Na3Cr3GeO8 (P2/m)

The starting structure is that of Li3Cr3SiO8 (P2/m), with Si replaced by Ge and Li replaced by Na.

Method
The geometry is from PBEsol (VASP, 520 eV cutoff) under symmetry constraints. Values from the machine-learned potential PET-OMat-S follow a separate relaxation.

Computing times, on virtual CPUs of a shared server
Method | k-points | One run
PBEsol (VASP) | 5×4×5 | 2.2 min on 8 CPUs
PET-OMat-S | n/a | under 1 s on 1 CPU
One run is the wall time to compute the 15-atom cell from scratch, at fixed geometry with those k-points, plus any analysis of its bands, orbitals and charges, which differs between methods.

Bulk Na3Cr3GeO8 was computed with one antiparallel order, which can lower its symmetry. At its relaxed geometry under PBEsol, the parallel order ends about 90 meV per magnetic atom higher, and no other order was tried.

Properties
Band gap (eV): PBEsol gives 1.50
Formation energy (eV/atom): PBEsol gives −1.954
Spin moment per atom (μB): PBEsol gives 0.20
Volume per atom (Å³): PBEsol gives 10.67, PET-OMat-S gives 11.36
Bulk modulus (GPa): PET-OMat-S gives 103
Harmonic-mean hole mass (m_e): PBEsol gives 3.02

In PBEsol the valence edge is mainly Cr d; the conduction edge is mainly Cr d.

Stability
At 0 K, PET-OMat-S finds no imaginary vibration in a supercell of 30 atoms.

Structure
data_Na3Cr3GeO8
_symmetry_space_group_name_H-M 'P2/m'
_symmetry_Int_Tables_number 10
_cell_length_a 5.013
_cell_length_b 5.893
_cell_length_c 5.697
_cell_angle_alpha 90
_cell_angle_beta 107.95
_cell_angle_gamma 90
loop_
_atom_site_label
_atom_site_fract_x
_atom_site_fract_y
_atom_site_fract_z
O1 0.2411 0.5 0.6831
O2 0.2325 0 0.6989
O3 0.2749 0.255 0.3101
Na1 0 0 0
Na2 0.5 0.2635 0
Cr1 0.5 0 0.5
Cr2 0 0.2472 0.5
Ge1 0.5 0.5 0.5

Na has 6 O at 2.33 to 2.40 Å; Cr has 6 O at 1.99 to 2.00 Å; Ge has 6 O at 1.90 to 1.94 Å.